Relaxed structures: Ta3Nb2VC6

Films of Ta3Nb2VC6 with (010) faces were cut to different thicknesses. Each has the bulk's composition, and bare surfaces. Indices refer to the conventional cell of the ordered crystal (C2/m). The in-plane lattice was held at the bulk's, and all atoms relaxed.

Ta3Nb2VC6 (C2/m), relaxed in PBEsol:
{"group": "C2/m", "cell": {"a": 5.386, "b": 9.341, "c": 5.39, "beta": 109.48}, "sites": [["C", "4i", 0.2483, 0, 0.7538], ["C", "8j", 0.246, 0.1634, 0.2438], ["Nb", "4h", 0, 0.1651, 0.5], ["Ta", "2d", 0, 0.5, 0.5], ["Ta", "4g", 0, 0.3329, 0], ["V", "2a", 0, 0, 0]]}

The (010) surface of Ta3Nb2VC6 (C2/m), 4.7 Å film, relaxed in r2SCAN:
12
Lattice="5.423 -0.0002 0 -1.8074 5.111 0 0 0 16.122" pbc="T T F"
C 3.652 1.289 6.508
C -0.036 3.822 6.508
Ta 0 0 6.666
Nb 1.808 2.555 6.651
Ta 2.711 0 8.061
C 0.877 1.309 8.061
V -0.904 2.556 8.061
C 2.739 3.801 8.061
Ta 0 0 9.456
Nb 1.808 2.555 9.471
C 3.652 1.289 9.614
C -0.036 3.822 9.614

The (010) surface of Ta3Nb2VC6 (C2/m), 4.7 Å film, relaxed in PBEsol:
12
Lattice="5.3903 0.0001 0 -1.7963 5.078 0 0 0 16.122" pbc="T T F"
C 3.628 1.29 6.517
C -0.034 3.789 6.517
Ta 0 0 6.661
Nb 1.797 2.539 6.655
Ta 2.695 0 8.061
C 0.866 1.297 8.061
V -0.898 2.539 8.061
C 2.728 3.782 8.061
Ta 0 0 9.461
Nb 1.797 2.539 9.467
C 3.628 1.29 9.605
C -0.034 3.789 9.605

The (010) surface of Ta3Nb2VC6 (C2/m), 9.3 Å film, relaxed in r2SCAN:
24
Lattice="5.423 -0.0002 0 -1.8074 5.111 0 0 0 20.7923" pbc="T T F"
C 3.658 1.294 6.507
C -0.043 3.817 6.507
Nb 1.808 2.555 6.639
Ta 0 0 6.66
V -0.904 2.556 7.807
Ta 2.711 0 7.997
C 0.864 1.285 8.016
C 2.752 3.825 8.016
Ta 0 0 9.632
C 3.628 1.286 9.601
Nb 1.808 2.555 9.553
C -0.012 3.825 9.601
Nb 2.711 0 11.239
C 0.891 1.27 11.191
Ta -0.904 2.556 11.16
C 2.724 3.841 11.191
C 3.656 1.27 12.776
Ta 1.808 2.555 12.795
C -0.04 3.841 12.776
V 0 0 12.985
Ta -0.904 2.556 14.132
Nb 2.711 0 14.153
C 0.861 1.262 14.286
C 2.754 3.849 14.286

The (010) surface of Ta3Nb2VC6 (C2/m), 9.3 Å film, relaxed in PBEsol:
24
Lattice="5.3903 0.0001 0 -1.7963 5.078 0 0 0 20.7923" pbc="T T F"
C 3.635 1.29 6.52
C -0.041 3.788 6.52
Ta 0 0 6.677
Nb 1.797 2.539 6.661
V -0.898 2.539 7.862
Ta 2.695 0 8.016
C 0.859 1.283 8.036
C 2.735 3.795 8.036
Ta 0 0 9.63
C 3.608 1.284 9.597
Nb 1.797 2.539 9.571
C -0.014 3.794 9.597
Nb 2.695 0 11.221
C 0.884 1.255 11.195
Ta -0.898 2.539 11.162
C 2.71 3.823 11.195
C 3.634 1.256 12.757
Ta 1.797 2.539 12.776
C -0.04 3.822 12.757
V 0 0 12.93
Nb 2.695 0 14.132
Ta -0.898 2.539 14.115
C 0.857 1.249 14.272
C 2.737 3.829 14.272

The (010) surface of Ta3Nb2VC6 (C2/m), 14.0 Å film, relaxed in r2SCAN:
36
Lattice="5.423 -0.0002 0 -1.8074 5.111 0 0 0 25.4627" pbc="T T F"
C 3.659 1.295 6.484
C -0.044 3.816 6.484
Ta 0 0 6.649
Nb 1.808 2.555 6.635
V -0.904 2.556 7.798
Ta 2.711 0 7.968
C 0.864 1.288 8.001
C 2.751 3.823 8.001
Ta 0 0 9.61
C 3.632 1.283 9.584
Nb 1.808 2.555 9.566
C -0.016 3.828 9.584
Nb 2.711 0 11.22
C 0.879 1.26 11.188
Ta -0.904 2.556 11.166
C 2.736 3.85 11.188
V 0 0 12.731
C 3.634 1.291 12.731
Ta 1.808 2.555 12.731
C -0.018 3.82 12.731
Nb 2.711 0 14.243
C 0.879 1.26 14.275
Ta -0.904 2.556 14.297
C 2.736 3.85 14.275
Ta 0 0 15.852
C 3.632 1.283 15.878
Nb 1.808 2.555 15.897
C -0.016 3.828 15.878
Ta 2.711 0 17.495
C 0.864 1.288 17.462
C 2.751 3.823 17.462
V -0.904 2.556 17.664
Ta 0 0 18.814
Nb 1.808 2.555 18.828
C 3.659 1.295 18.979
C -0.044 3.816 18.979

The (010) surface of Ta3Nb2VC6 (C2/m), 14.0 Å film, relaxed in PBEsol:
36
Lattice="5.3903 0.0001 0 -1.7963 5.078 0 0 0 25.4627" pbc="T T F"
C 3.636 1.29 6.511
C -0.042 3.788 6.511
Ta 0 0 6.679
Nb 1.797 2.539 6.668
V -0.898 2.539 7.869
Ta 2.695 0 8.003
C 0.859 1.285 8.034
C 2.735 3.793 8.034
Ta 0 0 9.626
C 3.611 1.282 9.594
Nb 1.797 2.539 9.594
C -0.017 3.796 9.594
Nb 2.695 0 11.216
C 0.874 1.249 11.2
Ta -0.898 2.539 11.176
C 2.72 3.829 11.2
V 0 0 12.731
C 3.617 1.271 12.731
Ta 1.797 2.539 12.731
C -0.023 3.807 12.731
Nb 2.695 0 14.246
C 0.874 1.249 14.263
Ta -0.898 2.539 14.287
C 2.72 3.829 14.263
Ta 0 0 15.836
C 3.611 1.282 15.869
Nb 1.797 2.539 15.869
C -0.017 3.796 15.869
C 0.859 1.285 17.428
C 2.735 3.793 17.428
Ta 2.695 0 17.46
V -0.898 2.539 17.593
Ta 0 0 18.784
Nb 1.797 2.539 18.795
C 3.636 1.29 18.952
C -0.042 3.788 18.952
